Relaxed structures: Sn5CdTe6

A uniaxial stress strained Sn5CdTe6 along [010]. Positive strain is tensile. Indices refer to the conventional cell of the ordered crystal (C2/m). On the cubic axes of the simpler crystal in which Cd and Sn aren't told apart, [010] is of the type <110>. The atoms and the rest of the lattice relaxed, so that the only stress is the imposed one.

Sn5CdTe6 (C2/m), relaxed in SG4 (VASP):
{"group": "C2/m", "cell": {"a": 7.597, "b": 13.18, "c": 7.614, "beta": 109.39}, "sites": [["Cd", "2d", 0, 0.5, 0.5], ["Sn", "2a", 0, 0, 0], ["Sn", "4g", 0, 0.3318, 0], ["Sn", "4h", 0, 0.1658, 0.5], ["Te", "4i", 0.2445, 0.5, 0.2551], ["Te", "8j", 0.2457, 0.3367, 0.7462]]}

Sn5CdTe6 (C2/m), +1% uniaxial strain along [010], relaxed in r2SCAN (VASP):
{"group": "C2/m", "cell": {"a": 7.72, "b": 13.544, "c": 7.726, "beta": 109.67}, "sites": [["Cd", "2d", 0, 0.5, 0.5], ["Sn", "2a", 0, 0, 0], ["Sn", "4g", 0, 0.3327, 0], ["Sn", "4h", 0, 0.1661, 0.5], ["Te", "4i", 0.2444, 0.5, 0.2553], ["Te", "8j", 0.2458, 0.3367, 0.7464]]}

Sn5CdTe6 (C2/m), +1% uniaxial strain along [010], relaxed in PBEsol (GPAW):
{"group": "C2/m", "cell": {"a": 7.597, "b": 13.342, "c": 7.613, "beta": 109.71}, "sites": [["Cd", "2d", 0, 0.5, 0.5], ["Sn", "2a", 0, 0, 0], ["Sn", "4g", 0, 0.3317, 0], ["Sn", "4h", 0, 0.1657, 0.5], ["Te", "4i", 0.2436, 0.5, 0.2556], ["Te", "8j", 0.2454, 0.337, 0.7459]]}

Sn5CdTe6 (C2/m), +1% uniaxial strain along [010], relaxed in SG4 (VASP):
{"group": "C2/m", "cell": {"a": 7.579, "b": 13.312, "c": 7.594, "beta": 109.75}, "sites": [["Cd", "2d", 0, 0.5, 0.5], ["Sn", "2a", 0, 0, 0], ["Sn", "4g", 0, 0.3315, 0], ["Sn", "4h", 0, 0.1657, 0.5], ["Te", "4i", 0.2441, 0.5, 0.2551], ["Te", "8j", 0.2457, 0.3366, 0.7462]]}

Sn5CdTe6 (C2/m), +2% uniaxial strain along [010], relaxed in r2SCAN (VASP):
{"group": "C2/m", "cell": {"a": 7.704, "b": 13.678, "c": 7.708, "beta": 109.94}, "sites": [["Cd", "2d", 0, 0.5, 0.5], ["Sn", "2a", 0, 0, 0], ["Sn", "4g", 0, 0.3324, 0], ["Sn", "4h", 0, 0.1659, 0.5], ["Te", "4i", 0.244, 0.5, 0.2557], ["Te", "8j", 0.2461, 0.3366, 0.7466]]}

Sn5CdTe6 (C2/m), +2% uniaxial strain along [010], relaxed in PBEsol (GPAW):
{"group": "C2/m", "cell": {"a": 7.579, "b": 13.474, "c": 7.593, "beta": 110.04}, "sites": [["Cd", "2d", 0, 0.5, 0.5], ["Sn", "2a", 0, 0, 0], ["Sn", "4g", 0, 0.3313, 0], ["Sn", "4h", 0, 0.1656, 0.5], ["Te", "4i", 0.2432, 0.5, 0.2555], ["Te", "8j", 0.2454, 0.3369, 0.746]]}

Sn5CdTe6 (C2/m), +2% uniaxial strain along [010], relaxed in SG4 (VASP):
{"group": "C2/m", "cell": {"a": 7.56, "b": 13.444, "c": 7.573, "beta": 110.15}, "sites": [["Cd", "2d", 0, 0.5, 0.5], ["Sn", "2a", 0, 0, 0], ["Sn", "4g", 0, 0.3311, 0], ["Sn", "4h", 0, 0.1655, 0.5], ["Te", "4i", 0.2436, 0.5, 0.2547], ["Te", "8j", 0.2456, 0.3366, 0.7461]]}

Sn5CdTe6 (C2/m), +3% uniaxial strain along [010], relaxed in r2SCAN (VASP):
{"group": "C2/m", "cell": {"a": 7.687, "b": 13.812, "c": 7.69, "beta": 110.19}, "sites": [["Cd", "2d", 0, 0.5, 0.5], ["Sn", "2a", 0, 0, 0], ["Sn", "4g", 0, 0.3321, 0], ["Sn", "4h", 0, 0.1657, 0.5], ["Te", "4i", 0.2436, 0.5, 0.256], ["Te", "8j", 0.2463, 0.3365, 0.7468]]}

Sn5CdTe6 (C2/m), +3% uniaxial strain along [010], relaxed in PBEsol (GPAW):
{"group": "C2/m", "cell": {"a": 7.563, "b": 13.606, "c": 7.573, "beta": 110.38}, "sites": [["Cd", "2d", 0, 0.5, 0.5], ["Sn", "2a", 0, 0, 0], ["Sn", "4g", 0, 0.3309, 0], ["Sn", "4h", 0, 0.1653, 0.5], ["Te", "4i", 0.2427, 0.5, 0.2554], ["Te", "8j", 0.2455, 0.3368, 0.746]]}

Sn5CdTe6 (C2/m), +3% uniaxial strain along [010], relaxed in SG4 (VASP):
{"group": "C2/m", "cell": {"a": 7.544, "b": 13.576, "c": 7.554, "beta": 110.47}, "sites": [["Cd", "2d", 0, 0.5, 0.5], ["Sn", "2a", 0, 0, 0], ["Sn", "4g", 0, 0.3309, 0], ["Sn", "4h", 0, 0.1654, 0.5], ["Te", "4i", 0.2432, 0.5, 0.2547], ["Te", "8j", 0.2457, 0.3365, 0.7461]]}

Sn5CdTe6 (C2/m), +3% uniaxial strain along [010], other dimensions held, relaxed in r2SCAN (VASP):
{"group": "C2/m", "cell": {"a": 7.737, "b": 13.812, "c": 7.746, "beta": 109.41}, "sites": [["Cd", "2d", 0, 0.5, 0.5], ["Sn", "2a", 0, 0, 0], ["Sn", "4g", 0, 0.3319, 0], ["Sn", "4h", 0, 0.1657, 0.5], ["Te", "4i", 0.2432, 0.5, 0.2571], ["Te", "8j", 0.247, 0.3362, 0.7475]]}

Sn5CdTe6 (C2/m), +3% uniaxial strain along [010], other dimensions held, relaxed in PBEsol (GPAW):
{"group": "C2/m", "cell": {"a": 7.615, "b": 13.606, "c": 7.632, "beta": 109.38}, "sites": [["Cd", "2d", 0, 0.5, 0.5], ["Sn", "2a", 0, 0, 0], ["Sn", "4g", 0, 0.3314, 0], ["Sn", "4h", 0, 0.1656, 0.5], ["Te", "4i", 0.2425, 0.5, 0.2573], ["Te", "8j", 0.2465, 0.3364, 0.747]]}

Sn5CdTe6 (C2/m), +3% uniaxial strain along [010], other dimensions held, relaxed in SG4 (VASP):
{"group": "C2/m", "cell": {"a": 7.597, "b": 13.576, "c": 7.614, "beta": 109.38}, "sites": [["Cd", "2d", 0, 0.5, 0.5], ["Sn", "2a", 0, 0, 0], ["Sn", "4g", 0, 0.3315, 0], ["Sn", "4h", 0, 0.1657, 0.5], ["Te", "4i", 0.2431, 0.5, 0.2567], ["Te", "8j", 0.2468, 0.3362, 0.7472]]}
